Computed properties of Zr2NiIn (P4/mmm)

Zr2NiIn was built from Zr2FeIn (P4/mmm) by replacing Fe by Ni.

Method
PBEsol: plane-wave DFT (our DFT code), gave the structure
HSE06: hybrid DFT (our DFT code), relaxed for itself
PET-OMat-S: machine-learned potential, relaxed for itself

Computing times, on virtual CPUs of a shared AMD EPYC server
Method | k-points | One run
PBEsol (our DFT code) | 11×11×5 | 18 s on 1 CPU
mBEEF (VASP) | 11×11×5 | not given
r2SCAN (VASP) | 11×11×5 | not given
HSE06 (our DFT code) | 9×9×4 | 55 s on 2 CPUs
HISS (our DFT code) | 9×9×4 | 50 s on 2 CPUs
PET-OMat-S | n/a | under 1 s on 1 CPU
PBEsol+DMFT (w2dynamics) | 16×16×6 | not given
One run is the wall time to compute the 4-atom cell from scratch, at fixed geometry with those k-points, plus any analysis of its bands, orbitals and charges, which differs between methods. DMFT's k-points and times are for primitive cells, which can have fewer atoms, and one run covers its bands and all the iterations of its loop.

The properties listed below are for a state with no moment on Ni. HSE06 tends to make a metal's bands too wide and its moments too large, so a GGA is often nearer to measurement. The density of states is a broadened average over interpolated bands, and can be 20% or more from the value at the Fermi level itself.

Structure
data_Zr2NiIn
_symmetry_space_group_name_H-M 'P4/mmm'
_symmetry_Int_Tables_number 123
_cell_length_a 3.043
_cell_length_b 3.043
_cell_length_c 7.975
_cell_angle_alpha 90
_cell_angle_beta 90
_cell_angle_gamma 90
loop_
_atom_site_label
_atom_site_fract_x
_atom_site_fract_y
_atom_site_fract_z
Ni1 0.5 0.5 0
Zr1 0 0 0.2133
In1 0.5 0.5 0.5

Stability
At 0 K, PBEsol finds no imaginary vibration at the zone centre.

Properties
Formation energy (eV/atom): PBEsol gives −0.359, HSE06 gives −0.309, PET-OMat-S gives −0.317
Volume per atom (Å³): PBEsol gives 18.47, HSE06 gives 18.96, PET-OMat-S gives 19.26
Bulk modulus (GPa): PBEsol gives 120, HSE06 gives 117, PET-OMat-S gives 104
Density of states at E_F (states/eV per atom): PBEsol gives 1.02, HSE06 gives 0.81
Shear modulus (GPa): PBEsol gives 37, HSE06 gives 24, PET-OMat-S gives 26
Debye temperature from elasticity (K): PBEsol gives 272, HSE06 gives 221, PET-OMat-S gives 230

It has no band gap in PBEsol, and the states at the Fermi level are mainly Zr d. It has none in HSE06 or HISS either. Dynamical mean-field theory (PBEsol+DMFT in w2dynamics; U = 8.5 eV and J = 0.93 eV on Ni d) describes the paramagnet at 600 K. Such results depend on U and J. The paramagnet is a Fermi liquid. It has a mass enhancement of 1.1 and no large unscreened d moment.